Relaxed structures: Fe3NiB4

Biaxial strain was applied to Fe3NiB4 in the (010) plane. Positive strain is tensile. Indices refer to the conventional cell of the ordered crystal (Pm). The atoms and the rest of the lattice relaxed, so that the only stress is the imposed one.

Fe3NiB4 (Pm), spin-polarized, relaxed in PBE (GPAW):
{"group": "Pm", "cell": {"a": 3.993, "b": 2.957, "c": 5.414, "beta": 90.7}, "sites": [["B", "1a", 0.1179, 0, 0.9664], ["B", "1a", 0.3823, 0, 0.4659], ["B", "1b", 0.6185, 0.5, 0.5338], ["B", "1b", 0.8797, 0.5, 0.0336], ["Fe", "1a", 0.6217, 0, 0.8208], ["Fe", "1b", 0.1229, 0.5, 0.681], ["Fe", "1b", 0.3763, 0.5, 0.1741], ["Ni", "1a", 0.8806, 0, 0.3244]]}

Fe3NiB4 (Pm), +0.8% biaxial strain in the (010) plane, spin-polarized, relaxed in PBE (GPAW):
{"group": "Pm", "cell": {"a": 4.025, "b": 2.935, "c": 5.458, "beta": 90.7}, "sites": [["B", "1a", 0.1178, 0, 0.9666], ["B", "1a", 0.382, 0, 0.4657], ["B", "1b", 0.6182, 0.5, 0.5337], ["B", "1b", 0.8801, 0.5, 0.0336], ["Fe", "1a", 0.6221, 0, 0.8206], ["Fe", "1b", 0.1231, 0.5, 0.6811], ["Fe", "1b", 0.3763, 0.5, 0.1739], ["Ni", "1a", 0.8804, 0, 0.3247]]}

Fe3NiB4 (Pm), +1.6% biaxial strain in the (010) plane, spin-polarized, relaxed in PBE (GPAW):
{"group": "Pm", "cell": {"a": 4.057, "b": 2.914, "c": 5.501, "beta": 90.7}, "sites": [["B", "1a", 0.1179, 0, 0.9668], ["B", "1a", 0.3816, 0, 0.4655], ["B", "1b", 0.618, 0.5, 0.5337], ["B", "1b", 0.8803, 0.5, 0.0337], ["Fe", "1a", 0.6225, 0, 0.8205], ["Fe", "1b", 0.1234, 0.5, 0.6812], ["Fe", "1b", 0.3761, 0.5, 0.1736], ["Ni", "1a", 0.8801, 0, 0.325]]}

Fe3NiB4 (Pm), +2.4% biaxial strain in the (010) plane, spin-polarized, relaxed in PBE (GPAW):
{"group": "Pm", "cell": {"a": 4.089, "b": 2.895, "c": 5.544, "beta": 90.7}, "sites": [["B", "1a", 0.1181, 0, 0.9669], ["B", "1a", 0.3811, 0, 0.4653], ["B", "1b", 0.6179, 0.5, 0.5337], ["B", "1b", 0.8804, 0.5, 0.0337], ["Fe", "1a", 0.623, 0, 0.8203], ["Fe", "1b", 0.1238, 0.5, 0.6814], ["Fe", "1b", 0.3759, 0.5, 0.1734], ["Ni", "1a", 0.8798, 0, 0.3253]]}

Fe3NiB4 (Pm), +2.4% biaxial strain in the (010) plane, other dimensions held, spin-polarized, relaxed in PBE (GPAW):
{"group": "Pm", "cell": {"a": 4.089, "b": 2.957, "c": 5.544, "beta": 90.7}, "sites": [["B", "1a", 0.1165, 0, 0.9675], ["B", "1a", 0.3833, 0, 0.4657], ["B", "1b", 0.6163, 0.5, 0.5331], ["B", "1b", 0.8818, 0.5, 0.0333], ["Fe", "1a", 0.6227, 0, 0.8201], ["Fe", "1b", 0.1237, 0.5, 0.682], ["Fe", "1b", 0.3758, 0.5, 0.1733], ["Ni", "1a", 0.88, 0, 0.325]]}
